Relaxed structures: Ge2SiN4

The amount of Sb in Ge2SiN4 was varied, by putting it in place of one Si atom (site 1 of 2) in cells of 42 and 28 atoms. In each cell the atoms and the lattice relaxed.

Sb substituting for Si (site 1 of 2) in Ge2SiN4 (Pm), 16.7% Sb, relaxed in PBE:
42
Lattice="-4.0195 0 -6.9762 -3.9931 0 6.9606 0 9.3062 0" pbc="T T T"
N -2.86 3.132 -4.676
N -2.86 6.174 -4.676
N -2.912 0 -4.619
Ge -3.734 1.582 -4.124
Ge -3.779 4.653 -4.12
Ge -3.734 7.724 -4.124
N -4.071 1.581 -2.304
N -4.106 4.653 -2.286
N -4.071 7.725 -2.304
N -6.519 3.132 -2.171
N -6.519 6.174 -2.171
N -6.445 0 -1.926
Si -5.687 1.637 -1.639
Si -5.729 4.653 -1.62
Si -5.687 7.67 -1.639
Ge -2.593 1.561 -1.192
Ge -2.601 4.653 -1.208
Ge -2.593 7.745 -1.192
N -2.642 0 -0.166
N -2.529 3.111 -0.212
N -2.529 6.196 -0.212
N -5.553 1.878 0.073
N -5.553 7.428 0.073
N -5.565 4.653 0.173
Sb -5.321 0 1.036
Si -5.494 3.199 1.158
Si -5.494 6.107 1.158
Ge -2.344 3.109 1.621
Ge -2.344 6.197 1.621
Ge -2.216 0 1.663
N -1.389 1.586 2.069
N -1.453 4.653 2.092
N -1.389 7.72 2.069
N -4.1 3.101 2.235
N -4.1 6.205 2.235
N -3.861 0 2.461
Ge -4.249 3.107 4.1
Ge -4.249 6.199 4.1
Ge -4.146 0 4.276
N -5.111 4.653 4.637
N -5.067 1.546 4.702
N -5.067 7.76 4.702

Sb substituting for Si (site 1 of 2) in Ge2SiN4 (Pm), 25% Sb, relaxed in PBE:
28
Lattice="0 6.2349 0 4.0601 0 7.0464 3.9735 -3.1175 -6.9955" pbc="T T T"
N 5.144 0 -4.647
N 5.143 3.117 -4.542
Ge 4.259 -1.561 -4.102
Ge 4.259 1.561 -4.102
N 3.923 -1.545 -2.276
N 3.923 1.545 -2.276
N 1.502 3.117 -2.265
N 1.536 0 -1.955
Si 2.294 1.616 -1.644
Si 2.294 4.619 -1.644
Ge 5.41 -1.554 -1.165
Ge 5.41 1.554 -1.165
N 5.497 3.117 -0.188
N 5.333 0 -0.113
N 2.384 1.804 0.085
N 2.384 4.431 0.085
Sb 2.72 0 1.101
Si 2.496 3.117 1.174
Ge 5.815 0 1.711
Ge 5.709 3.117 1.655
N 6.672 -1.583 2.088
N 6.672 1.583 2.088
N 3.919 3.117 2.242
N 4.185 0 2.544
Ge 3.788 3.117 4.124
Ge 3.866 0 4.353
N 2.966 1.578 4.773
N 2.966 4.657 4.773
